Relaxed structures: BaCaTi2O6

In BaCaTi2O6, every Ti atom was replaced by Zr, Sn or Hf. Each began in the structure of BaCaTi2O6, and the atoms and the lattice relaxed within its symmetry.

BaCaZr2O6 (P4/mmm), unstable to distortion according to a learned potential, relaxed in PBEsol (Quantum ESPRESSO):
{"group": "P4/mmm", "cell": {"a": 4.138, "c": 8.272}, "sites": [["Ba", "1b", 0, 0, 0.5], ["Ca", "1a", 0, 0, 0], ["O", "1c", 0.5, 0.5, 0], ["O", "1d", 0.5, 0.5, 0.5], ["O", "4i", 0, 0.5, 0.2397], ["Zr", "2h", 0.5, 0.5, 0.2449]]}

BaCaSn2O6 (P4/mmm), held on the lattice of BaCaTi2O6, relaxed in PBEsol (Quantum ESPRESSO):
{"group": "P4/mmm", "cell": {"a": 3.908, "c": 7.797}, "sites": [["Ba", "1b", 0, 0, 0.5], ["Ca", "1a", 0, 0, 0], ["O", "1c", 0.5, 0.5, 0], ["O", "1d", 0.5, 0.5, 0.5], ["O", "4i", 0, 0.5, 0.2373], ["Sn", "2h", 0.5, 0.5, 0.2465]]}
